Relaxed structures: SnGe

One point defect at a time was put into SnGe: Ge vacancy (next to 1 Ge and 3 Sn); Ge vacancy (next to 4 Sn); Sn interstitial. The perfect cell has 24 atoms. Its lattice was held, and the atoms relaxed.

SnGe (P21/m), relaxed in PBE:
{"group": "P2_1/m", "cell": {"a": 7.628, "b": 4.398, "c": 10.747, "beta": 90.12}, "sites": [["Ge", "2e", 0.085, 0.25, 0.7067], ["Ge", "2e", 0.4205, 0.25, 0.2721], ["Ge", "2e", 0.4287, 0.25, 0.038], ["Sn", "2e", 0.0968, 0.25, 0.9548], ["Sn", "2e", 0.2552, 0.75, 0.6271], ["Sn", "2e", 0.2559, 0.75, 0.3587]]}

A neutral Ge vacancy (next to 1 Ge and 3 Sn) in SnGe (P21/m), 24-atom cell, relaxed in PBE:
23
Lattice="0 -8.7968 0 7.6277 -4.3984 -0.0077 -0.0109 4.3984 10.7466" pbc="T T T"
Ge 3.324 -9.934 0.358
Ge 3.324 -5.46 0.358
Sn 6.734 -12.096 0.494
Sn 6.884 -7.697 0.462
Ge 3.22 -5.489 2.904
Ge 3.22 -1.109 2.904
Ge 6.984 -7.697 3.133
Ge 6.948 -3.299 3.211
Sn 1.967 -7.697 3.883
Sn 1.964 -3.299 3.894
Sn 5.666 -9.863 4.091
Sn 5.666 -5.532 4.091
Sn 1.966 -3.299 6.815
Sn 2.212 1.1 6.877
Sn 5.525 -5.797 7.042
Sn 5.525 -0.8 7.042
Ge 0.608 -5.526 7.542
Ge 0.608 -1.071 7.542
Ge 4.506 -3.299 7.769
Ge 4.315 1.1 9.904
Sn 0.753 -1.164 10.223
Sn 0.753 3.364 10.223
Ge 4.316 -3.299 10.286

A neutral Ge vacancy (next to 4 Sn) in SnGe (P21/m), 24-atom cell, relaxed in PBE:
23
Lattice="0 -8.7968 0 7.6277 -4.3984 -0.0077 -0.0109 4.3984 10.7466" pbc="T T T"
Ge 3.129 -9.896 0.345
Sn 6.968 -12.309 0.364
Sn 6.968 -7.483 0.364
Ge 3.253 -5.498 0.447
Ge 3.188 -5.498 2.986
Ge 3.133 -1.1 2.977
Ge 6.991 -7.627 3.087
Ge 6.991 -3.369 3.087
Sn 5.725 -9.896 3.927
Sn 1.91 -7.665 3.992
Sn 1.91 -3.331 3.992
Sn 5.664 -5.498 4.093
Sn 5.643 -5.498 7.004
Sn 1.858 -3.401 6.972
Sn 5.913 -1.1 6.984
Sn 1.858 1.202 6.972
Ge 0.632 -1.1 7.679
Ge 4.423 -7.768 7.855
Ge 4.423 -3.228 7.855
Sn 0.794 3.299 9.198
Sn 0.683 -1.1 10.343
Ge 4.351 -3.296 10.373
Ge 4.351 1.097 10.373

A neutral Sn interstitial in SnGe (P21/m), 24-atom cell, relaxed in PBE:
25
Lattice="0 -8.7968 0 7.6277 -4.3984 -0.0077 -0.0109 4.3984 10.7466" pbc="T T T"
Sn 6.915 -12.018 0.39
Ge 3.252 -9.774 0.368
Sn 6.915 -7.531 0.39
Ge 3.342 -5.376 0.474
Ge 7.118 -6.672 2.901
Ge 7.118 -4.08 2.901
Ge 3.515 -0.978 2.872
Ge 3.079 -5.376 2.973
Sn 6.247 -9.774 3.553
Sn 1.918 -7.735 3.776
Sn 1.918 -3.016 3.776
Sn 4.97 -7 4.572
Sn 4.97 -3.752 4.572
Sn 5.74 -0.978 6.621
Sn 1.987 -3.148 6.674
Sn 1.987 1.193 6.674
Sn 5.729 -5.376 7.08
Ge 0.696 -5.376 7.423
Ge 0.731 -0.978 7.664
Ge 4.444 -7.662 7.836
Ge 4.444 -3.09 7.836
Sn 0.761 3.421 10.061
Ge 4.349 -3.169 10.343
Sn 0.798 -0.978 10.346
Ge 4.349 1.214 10.343
